W2Mo2Te3S3Se2 (Pm)

This crystal was modelled from WMoS3Se (R3m; itself made from MoS2 by substitution) by replacing 50% of the S by Te in an ordered pattern.

Method
r2SCAN+rVV10: meta-GGA DFT (our DFT code), gave the structure
HSE06: hybrid DFT (our DFT code), at the r2SCAN+rVV10 geometry
rVV10: plane-wave DFT (our DFT code), relaxed for itself

Computing times, on virtual CPUs of a shared AMD EPYC server
Method | k-points | One run
r2SCAN+rVV10 (our DFT code) | 8×5×2 | 1.8 min on 1 CPU
r2SCAN+rVV10 (VASP) | 8×5×2 | not given
rVV10 (our DFT code) | 8×5×2 | 77 s on 1 CPU
GLLB-SC (GPAW) | 8×5×2 | not given
OFR2 (VASP) | 8×5×2 | not given
HSE06 (our DFT code) | 5×3×1 | 66 s on 1 CPU
DD-r2SCANH (our DFT code) | 5×3×1 | 47 s on 2 CPUs
PBEsol+DMFT (w2dynamics) | 10×6×4 | not given
One run is the wall time to compute the 12-atom cell from scratch, at fixed geometry with those k-points, plus any analysis of its bands, orbitals and charges, which differs between methods. One run of DD-r2SCANH (our DFT code) leaves out the run for its permittivity. DMFT's k-points and times are for primitive cells, which can have fewer atoms, and one run covers its bands and all the iterations of its loop.

Spin-orbit coupling is left out of the properties listed below, though the crystal holds Te and W. The formation energy's elemental references include the S8 molecule.

Structure
data_W2Mo2Te3S3Se2
_symmetry_space_group_name_H-M 'Pm'
_symmetry_Int_Tables_number 6
_cell_length_a 5.729
_cell_length_b 3.341
_cell_length_c 13.61
_cell_angle_alpha 90
_cell_angle_beta 92.94
_cell_angle_gamma 90
loop_
_atom_site_label
_atom_site_fract_x
_atom_site_fract_y
_atom_site_fract_z
Te1 0.7228 0 0.1415
S1 0.2199 0.5 0.1066
Te2 0.1877 0.5 0.8564
S2 0.694 0 0.8934
S3 0.1383 0 0.6073
Te3 0.6464 0.5 0.6391
Se1 0.1123 0 0.3738
Se2 0.611 0.5 0.3811
Mo1 0.967 0.5 0.498
Mo2 0.4536 0 0.4998
W1 0.0405 0 0.9994
W2 0.5385 0.5 0.9995

Stability
At 0 K, r2SCAN+rVV10 finds no imaginary vibration at the zone centre.

Properties
Property | Method and value
Band gap (eV) | r2SCAN+rVV10 gives 0.85, HSE06 gives 1.21, rVV10 gives 0.68
Formation energy (eV/atom) | r2SCAN+rVV10 gives −0.615, rVV10 gives −0.499
Volume per atom (Å³) | r2SCAN+rVV10 gives 21.68, rVV10 gives 22.31
Bulk modulus (GPa) | rVV10 gives 47

In r2SCAN+rVV10 the gap is indirect; the valence edge is mainly W d and Mo d. Dynamical mean-field theory (PBEsol+DMFT in w2dynamics; U = 3.2 eV and J = 0.53 eV on Mo d; a static U of 3 eV on S p and 3 eV on Se p and 2 eV on Te p) describes the paramagnet at 600 K. Such results depend on U and J, and a gap is typically 0.6 eV off. The paramagnet is an insulator, whose states are 14% Mo d just below the gap and 63% just above. It has a gap of about 0.7 eV and no large unscreened d moment.